Relaxed structures: SiC

The crystal structure of SiC was changed from R-3m to P63mc or rocksalt. The composition was held, and the atoms and the lattice relaxed within each structure's symmetry.

SiC (R-3m), unstable to distortion according to a learned potential, relaxed in rev-vdW-DF2 (Quantum ESPRESSO):
{"group": "R-3m", "cell": {"a": 2.851, "c": 38.998}, "sites": [["C", "6c", 0, 0, 0.1209], ["C", "6c", 0, 0, 0.1595], ["Si", "6c", 0, 0, 0.3721], ["Si", "6c", 0, 0, 0.4335]]}
